Relaxed structures: Nb2V3Fe

Biaxial strain was applied to Nb2V3Fe in the (0001) plane. Positive strain is tensile. Indices refer to the conventional cell of the ordered crystal (R-3m). On the cubic axes of the simpler crystal in which V and Fe aren't told apart, (0001) is of the type {111}. The atoms and the rest of the lattice relaxed, so that the only stress is the imposed one.

Nb2V3Fe (R-3m), relaxed in PBEsol (GPAW):
{"group": "R-3m", "cell": {"a": 4.97, "c": 11.952}, "sites": [["Fe", "3a", 0, 0, 0], ["Nb", "6c", 0, 0, 0.3734], ["V", "9d", 0, 0.5, 0.5]]}

Nb2V3Fe (R-3m), -1.6% biaxial strain in the (0001) plane, relaxed in r2SCAN (VASP):
{"group": "R-3m", "cell": {"a": 4.947, "c": 12.114}, "sites": [["Fe", "3a", 0, 0, 0], ["Nb", "6c", 0, 0, 0.3732], ["V", "9d", 0, 0.5, 0.5]]}

Nb2V3Fe (R-3m), -1.6% biaxial strain in the (0001) plane, relaxed in PBEsol (GPAW):
{"group": "R-3m", "cell": {"a": 4.89, "c": 12.159}, "sites": [["Fe", "3a", 0, 0, 0], ["Nb", "6c", 0, 0, 0.3728], ["V", "9d", 0, 0.5, 0.5]]}

Nb2V3Fe (R-3m), -0.8% biaxial strain in the (0001) plane, relaxed in r2SCAN (VASP):
{"group": "R-3m", "cell": {"a": 4.987, "c": 12.009}, "sites": [["Fe", "3a", 0, 0, 0], ["Nb", "6c", 0, 0, 0.3735], ["V", "9d", 0, 0.5, 0.5]]}

Nb2V3Fe (R-3m), -0.8% biaxial strain in the (0001) plane, relaxed in PBEsol (GPAW):
{"group": "R-3m", "cell": {"a": 4.93, "c": 12.055}, "sites": [["Fe", "3a", 0, 0, 0], ["Nb", "6c", 0, 0, 0.3731], ["V", "9d", 0, 0.5, 0.5]]}

Nb2V3Fe (R-3m), +0.8% biaxial strain in the (0001) plane, relaxed in r2SCAN (VASP):
{"group": "R-3m", "cell": {"a": 5.068, "c": 11.801}, "sites": [["Fe", "3a", 0, 0, 0], ["Nb", "6c", 0, 0, 0.3741], ["V", "9d", 0, 0.5, 0.5]]}

Nb2V3Fe (R-3m), +0.8% biaxial strain in the (0001) plane, relaxed in PBEsol (GPAW):
{"group": "R-3m", "cell": {"a": 5.009, "c": 11.848}, "sites": [["Fe", "3a", 0, 0, 0], ["Nb", "6c", 0, 0, 0.3737], ["V", "9d", 0, 0.5, 0.5]]}

Nb2V3Fe (R-3m), +1.6% biaxial strain in the (0001) plane, relaxed in r2SCAN (VASP):
{"group": "R-3m", "cell": {"a": 5.108, "c": 11.696}, "sites": [["Fe", "3a", 0, 0, 0], ["Nb", "6c", 0, 0, 0.3743], ["V", "9d", 0, 0.5, 0.5]]}

Nb2V3Fe (R-3m), +1.6% biaxial strain in the (0001) plane, relaxed in PBEsol (GPAW):
{"group": "R-3m", "cell": {"a": 5.049, "c": 11.743}, "sites": [["Fe", "3a", 0, 0, 0], ["Nb", "6c", 0, 0, 0.374], ["V", "9d", 0, 0.5, 0.5]]}

Nb2V3Fe (R-3m), +1.6% biaxial strain in the (0001) plane, other dimensions held, relaxed in r2SCAN (VASP):
{"group": "R-3m", "cell": {"a": 5.108, "c": 11.906}, "sites": [["Fe", "3a", 0, 0, 0], ["Nb", "6c", 0, 0, 0.374], ["V", "9d", 0, 0.5, 0.5]]}

Nb2V3Fe (R-3m), +1.6% biaxial strain in the (0001) plane, other dimensions held, relaxed in PBEsol (GPAW):
{"group": "R-3m", "cell": {"a": 5.049, "c": 11.952}, "sites": [["Fe", "3a", 0, 0, 0], ["Nb", "6c", 0, 0, 0.3736], ["V", "9d", 0, 0.5, 0.5]]}
